Relaxed structures: TiSn3S6Te2

In TiSn3S6Te2, every Ti atom was replaced by Ge, Zr or Hf. Each began in the structure of TiSn3S6Te2, and the atoms and the lattice relaxed within its symmetry.

TiSn3S6Te2 (P3m1), relaxed in rev-vdW-DF2 (VASP):
{"group": "P3m1", "cell": {"a": 3.699, "c": 24.456}, "sites": [["S", "1a", 0, 0, 0.5011], ["S", "1a", 0, 0, 0.7403], ["S", "1b", "1/3", "2/3", 0.1307], ["S", "1b", "1/3", "2/3", 0.6221], ["S", "1c", "2/3", "1/3", 0.3817], ["S", "1c", "2/3", "1/3", 0.8619], ["Sn", "1b", "1/3", "2/3", 0.8006], ["Sn", "1c", "2/3", "1/3", 0.0699], ["Sn", "1c", "2/3", "1/3", 0.5617], ["Te", "1a", 0, 0, 0.2591], ["Te", "1a", 0, 0, 0.9858], ["Ti", "1b", "1/3", "2/3", 0.3351]]}

GeSn3S6Te2 (P3m1), unstable to distortion according to a learned potential, relaxed in rev-vdW-DF2 (VASP):
{"group": "P3m1", "cell": {"a": 3.707, "c": 24.466}, "sites": [["Ge", "1b", "1/3", "2/3", 0.3321], ["S", "1a", 0, 0, 0.5032], ["S", "1a", 0, 0, 0.7417], ["S", "1b", "1/3", "2/3", 0.1289], ["S", "1b", "1/3", "2/3", 0.624], ["S", "1c", "2/3", "1/3", 0.3851], ["S", "1c", "2/3", "1/3", 0.8631], ["Sn", "1b", "1/3", "2/3", 0.8018], ["Sn", "1c", "2/3", "1/3", 0.068], ["Sn", "1c", "2/3", "1/3", 0.5636], ["Te", "1a", 0, 0, 0.2533], ["Te", "1a", 0, 0, 0.9852]]}

ZrSn3S6Te2 (P3m1), relaxed in rev-vdW-DF2 (VASP):
{"group": "P3m1", "cell": {"a": 3.758, "c": 24.425}, "sites": [["S", "1a", 0, 0, 0.5058], ["S", "1a", 0, 0, 0.742], ["S", "1b", "1/3", "2/3", 0.1256], ["S", "1b", "1/3", "2/3", 0.6254], ["S", "1c", "2/3", "1/3", 0.3868], ["S", "1c", "2/3", "1/3", 0.8622], ["Sn", "1b", "1/3", "2/3", 0.8016], ["Sn", "1c", "2/3", "1/3", 0.0653], ["Sn", "1c", "2/3", "1/3", 0.5658], ["Te", "1a", 0, 0, 0.2526], ["Te", "1a", 0, 0, 0.9841], ["Zr", "1b", "1/3", "2/3", 0.3328]]}

HfSn3S6Te2 (P3m1), relaxed in rev-vdW-DF2 (VASP):
{"group": "P3m1", "cell": {"a": 3.75, "c": 24.447}, "sites": [["Hf", "1b", "1/3", "2/3", 0.3324], ["S", "1a", 0, 0, 0.5055], ["S", "1a", 0, 0, 0.7419], ["S", "1b", "1/3", "2/3", 0.1262], ["S", "1b", "1/3", "2/3", 0.6252], ["S", "1c", "2/3", "1/3", 0.3856], ["S", "1c", "2/3", "1/3", 0.8622], ["Sn", "1b", "1/3", "2/3", 0.8016], ["Sn", "1c", "2/3", "1/3", 0.0658], ["Sn", "1c", "2/3", "1/3", 0.5655], ["Te", "1a", 0, 0, 0.2536], ["Te", "1a", 0, 0, 0.9844]]}
